Relaxed structures: Ag2NiO2

In Ag2NiO2, every Ag atom was replaced by Li, Na or Cu. Each began in the structure of Ag2NiO2, and the atoms and the lattice relaxed within its symmetry.

Ag2NiO2 (R-3m), spin-polarized, relaxed in r2SCAN:
{"group": "R-3m", "cell": {"a": 2.91, "c": 24.234}, "sites": [["Ag", "6c", 0, 0, 0.2139], ["Ni", "3a", 0, 0, 0], ["O", "6c", 0, 0, 0.3753]]}

Ag2NiO2 (R-3m), spin-polarized, relaxed in HSE06 (doubtful):
{"group": "R-3m", "cell": {"a": 2.968, "c": 23.597}, "sites": [["Ag", "6c", 0, 0, 0.2156], ["Ni", "3a", 0, 0, 0], ["O", "6c", 0, 0, 0.3776]]}

Ag2NiO2 (R-3m), spin-polarized, relaxed in HISS (doubtful):
{"group": "R-3m", "cell": {"a": 3.008, "c": 22.859}, "sites": [["Ag", "6c", 0, 0, 0.2166], ["Ni", "3a", 0, 0, 0], ["O", "6c", 0, 0, 0.3805]]}

Li2NiO2 (R-3m), spin-polarized, relaxed in PBEsol (doubtful):
{"group": "R-3m", "cell": {"a": 3.027, "c": 19.371}, "sites": [["Li", "6c", 0, 0, 0.2412], ["Ni", "3a", 0, 0, 0], ["O", "6c", 0, 0, 0.3935]]}

Li2NiO2 (R-3m), spin-polarized, relaxed in r2SCAN:
{"group": "R-3m", "cell": {"a": 3.025, "c": 19.479}, "sites": [["Li", "6c", 0, 0, 0.2401], ["Ni", "3a", 0, 0, 0], ["O", "6c", 0, 0, 0.3945]]}

Na2NiO2 (R-3m), spin-polarized, relaxed in HSE06 (doubtful):
{"group": "R-3m", "cell": {"a": 3.28, "c": 23.938}, "sites": [["Na", "6c", 0, 0, 0.2461], ["Ni", "3a", 0, 0, 0], ["O", "6c", 0, 0, 0.3787]]}

Na2NiO2 (R-3m), spin-polarized, relaxed in HISS (doubtful):
{"group": "R-3m", "cell": {"a": 3.275, "c": 23.811}, "sites": [["Na", "6c", 0, 0, 0.2467], ["Ni", "3a", 0, 0, 0], ["O", "6c", 0, 0, 0.379]]}

Cu2NiO2 (R-3m), spin-polarized, relaxed in r2SCAN (doubtful):
{"group": "R-3m", "cell": {"a": 2.879, "c": 20.358}, "sites": [["Cu", "6c", 0, 0, 0.211], ["Ni", "3a", 0, 0, 0], ["O", "6c", 0, 0, 0.3908]]}

Cu2NiO2 (R-3m), spin-polarized, relaxed in HSE06 (doubtful):
{"group": "R-3m", "cell": {"a": 2.938, "c": 20.026}, "sites": [["Cu", "6c", 0, 0, 0.2129], ["Ni", "3a", 0, 0, 0], ["O", "6c", 0, 0, 0.392]]}

Cu2NiO2 (R-3m), spin-polarized, relaxed in HISS (doubtful):
{"group": "R-3m", "cell": {"a": 2.954, "c": 19.74}, "sites": [["Cu", "6c", 0, 0, 0.2137], ["Ni", "3a", 0, 0, 0], ["O", "6c", 0, 0, 0.3927]]}

Na2NiO2 (R-3m), held on the lattice of Ag2NiO2, spin-polarized, relaxed in PBEsol:
{"group": "R-3m", "cell": {"a": 2.861, "c": 24.795}, "sites": [["Na", "6c", 0, 0, 0.2312], ["Ni", "3a", 0, 0, 0], ["O", "6c", 0, 0, 0.3753]]}

Na2NiO2 (R-3m), held on the lattice of Ag2NiO2, spin-polarized, relaxed in r2SCAN:
{"group": "R-3m", "cell": {"a": 2.91, "c": 24.247}, "sites": [["Na", "6c", 0, 0, 0.2323], ["Ni", "3a", 0, 0, 0], ["O", "6c", 0, 0, 0.3767]]}

Na2NiO2 (R-3m), held on the lattice of Ag2NiO2, spin-polarized, relaxed in HSE06 (doubtful: it relaxed to a cell whose proportions differ from the given one's by over 8%):
{"group": "R-3m", "cell": {"a": 2.968, "c": 23.597}, "sites": [["Na", "6c", 0, 0, 0.2334], ["Ni", "3a", 0, 0, 0], ["O", "6c", 0, 0, 0.3789]]}

Na2NiO2 (R-3m), held on the lattice of Ag2NiO2, spin-polarized, relaxed in HISS (doubtful):
{"group": "R-3m", "cell": {"a": 3.008, "c": 22.858}, "sites": [["Na", "6c", 0, 0, 0.2341], ["Ni", "3a", 0, 0, 0], ["O", "6c", 0, 0, 0.3822]]}
